Relaxed structures: AuZn5

Films of AuZn5 with (010) faces were cut to different thicknesses. Each has the bulk's composition, and bare surfaces. Indices refer to the conventional cell of the ordered crystal (P21/m). On the cubic axes of the simpler crystal in which Zn and Au aren't told apart, (010) is of the type {110}. The in-plane lattice was held at the bulk's, and all atoms relaxed.

AuZn5 (P21/m), relaxed in r2SCAN+D3(BJ):
{"group": "P2_1/m", "cell": {"a": 3.87, "b": 7.973, "c": 5.661, "beta": 95.4}, "sites": [["Au", "2e", 0.2476, 0.75, 0.3766], ["Zn", "2e", 0.2523, 0.75, 0.8728], ["Zn", "4f", 0.2465, 0.084, 0.369], ["Zn", "4f", 0.2541, 0.0818, 0.8797]]}

The (010) surface of AuZn5 (P21/m), 4.0 Å film, relaxed in r2SCAN:
6
Lattice="5.7381 -0.0367 0 -0.4039 3.8959 0 0 0 15.6879" pbc="T T F"
Zn 0.408 2.9 6.532
Zn 3.295 2.913 6.532
Zn 4.922 0.94 7.844
Au 2.053 0.958 7.844
Zn 0.408 2.9 9.156
Zn 3.295 2.913 9.156

The (010) surface of AuZn5 (P21/m), 4.0 Å film, relaxed in PBEsol:
6
Lattice="5.6558 -0.001 0 -0.374 3.8706 0 0 0 15.6879" pbc="T T F"
Zn 0.416 2.885 6.534
Zn 3.27 2.917 6.535
Au 2.03 0.965 7.844
Zn 4.858 0.965 7.844
Zn 0.416 2.885 9.153
Zn 3.27 2.917 9.153

The (010) surface of AuZn5 (P21/m), 8.0 Å film, relaxed in r2SCAN:
12
Lattice="5.7381 -0.0367 0 -0.4039 3.8959 0 0 0 19.688" pbc="T T F"
Zn 0.336 2.916 6.606
Zn 3.366 2.93 6.6
Au 2.067 0.967 7.646
Zn 4.926 0.946 7.772
Zn 0.401 2.921 9.245
Zn 3.296 2.903 9.268
Zn 4.934 0.939 10.443
Zn 2.038 0.956 10.42
Zn 0.408 2.913 11.916
Au 3.267 2.892 12.042
Zn 1.968 0.93 13.087
Zn 4.998 0.943 13.082

The (010) surface of AuZn5 (P21/m), 8.0 Å film, relaxed in PBEsol:
12
Lattice="5.6558 -0.001 0 -0.374 3.8706 0 0 0 19.688" pbc="T T F"
Zn 0.363 2.902 6.605
Zn 3.333 2.942 6.598
Au 2.044 0.985 7.667
Zn 4.864 0.973 7.78
Zn 0.414 2.905 9.24
Zn 3.268 2.911 9.261
Zn 2.014 0.959 10.427
Zn 4.868 0.965 10.448
Zn 0.418 2.896 11.908
Au 3.238 2.885 12.021
Zn 1.949 0.928 13.09
Zn 4.918 0.968 13.083

The (010) surface of AuZn5 (P21/m), 12.0 Å film, relaxed in r2SCAN:
18
Lattice="5.7381 -0.0367 0 -0.4039 3.8959 0 0 0 23.688" pbc="T T F"
Zn 0.353 2.89 6.579
Zn 3.42 2.861 6.554
Au 2.091 0.928 7.663
Zn 4.943 0.927 7.774
Zn 0.374 2.93 9.217
Zn 3.246 2.935 9.185
Zn 1.992 0.978 10.456
Zn 4.93 0.967 10.49
Zn 0.425 2.936 11.844
Au 3.263 2.911 11.844
Zn 1.992 0.978 13.232
Zn 4.93 0.967 13.198
Zn 0.374 2.93 14.472
Zn 3.246 2.935 14.503
Zn 4.943 0.927 15.914
Au 2.091 0.928 16.025
Zn 0.353 2.89 17.109
Zn 3.42 2.861 17.135

The (010) surface of AuZn5 (P21/m), 12.0 Å film, relaxed in PBEsol:
18
Lattice="5.6558 -0.001 0 -0.374 3.8706 0 0 0 23.688" pbc="T T F"
Zn 3.357 2.892 6.548
Zn 0.361 2.883 6.568
Au 2.052 0.949 7.675
Zn 4.865 0.962 7.781
Zn 0.407 2.901 9.208
Zn 3.248 2.92 9.185
Zn 1.986 0.968 10.455
Zn 4.869 0.987 10.492
Zn 0.429 2.923 11.844
Au 3.229 2.906 11.844
Zn 1.986 0.968 13.233
Zn 4.869 0.987 13.196
Zn 0.407 2.901 14.48
Zn 3.248 2.92 14.503
Zn 4.865 0.962 15.908
Au 2.052 0.949 16.013
Zn 0.361 2.883 17.12
Zn 3.357 2.892 17.141

The (010) surface of AuZn5 (P21/m), 16.0 Å film, relaxed in r2SCAN:
24
Lattice="5.7381 -0.0367 0 -0.4039 3.8959 0 0 0 27.6881" pbc="T T F"
Zn 0.356 2.886 6.533
Zn 3.435 2.858 6.502
Au 2.114 0.909 7.62
Zn 4.959 0.927 7.756
Zn 3.258 2.921 9.157
Zn 0.328 2.954 9.198
Zn 1.992 0.973 10.43
Zn 4.931 0.96 10.489
Zn 0.416 2.921 11.84
Au 3.259 2.907 11.84
Zn 2.019 0.947 13.164
Zn 4.948 0.953 13.186
Zn 0.386 2.906 14.502
Zn 3.315 2.912 14.525
Zn 4.918 0.938 15.849
Au 2.075 0.952 15.848
Zn 0.403 2.899 17.199
Zn 3.342 2.886 17.258
Zn 2.076 0.938 18.531
Zn 5.006 0.906 18.49
Zn 0.375 2.932 19.932
Au 3.22 2.95 20.068
Zn 1.899 1.001 21.186
Zn 4.978 0.973 21.155

The (010) surface of AuZn5 (P21/m), 16.0 Å film, relaxed in PBEsol:
24
Lattice="5.6558 -0.001 0 -0.374 3.8706 0 0 0 27.6881" pbc="T T F"
Zn 0.351 2.895 6.517
Zn 3.357 2.906 6.49
Au 2.058 0.952 7.626
Zn 4.868 0.97 7.752
Zn 0.391 2.911 9.183
Zn 3.26 2.915 9.155
Zn 1.991 0.963 10.431
Zn 4.867 0.981 10.484
Zn 0.426 2.905 11.839
Au 3.231 2.905 11.835
Zn 2.002 0.951 13.171
Zn 4.876 0.982 13.185
Zn 0.406 2.888 14.503
Zn 3.28 2.918 14.517
Zn 4.855 0.965 15.849
Au 2.051 0.965 15.854
Zn 0.414 2.888 17.204
Zn 3.291 2.907 17.257
Zn 2.022 0.955 18.534
Zn 4.891 0.958 18.506
Zn 0.413 2.899 19.936
Au 3.224 2.917 20.063
Zn 1.924 0.963 21.199
Zn 4.931 0.974 21.171

The (010) surface of AuZn5 (P21/m), 16.0 Å film, relaxed in r2SCAN+D3(BJ):
24
Lattice="5.6622 0.0066 0 -0.3694 3.8525 0 0 0 27.6881" pbc="T T F"
Zn 0.352 2.874 6.517
Zn 3.379 2.882 6.486
Au 2.065 0.941 7.63
Zn 4.881 0.962 7.769
Zn 0.393 2.898 9.194
Zn 3.267 2.9 9.16
Zn 1.992 0.962 10.439
Zn 4.878 0.981 10.493
Zn 0.433 2.891 11.842
Au 3.242 2.895 11.839
Zn 2.001 0.952 13.172
Zn 4.886 0.981 13.19
Zn 0.407 2.878 14.498
Zn 3.292 2.907 14.516
Au 2.051 0.964 15.849
Zn 4.86 0.968 15.846
Zn 0.415 2.879 17.195
Zn 3.301 2.897 17.249
Zn 2.026 0.959 18.528
Zn 4.9 0.961 18.494
Zn 0.412 2.897 19.919
Au 3.228 2.918 20.058
Zn 1.914 0.977 21.202
Zn 4.94 0.985 21.171
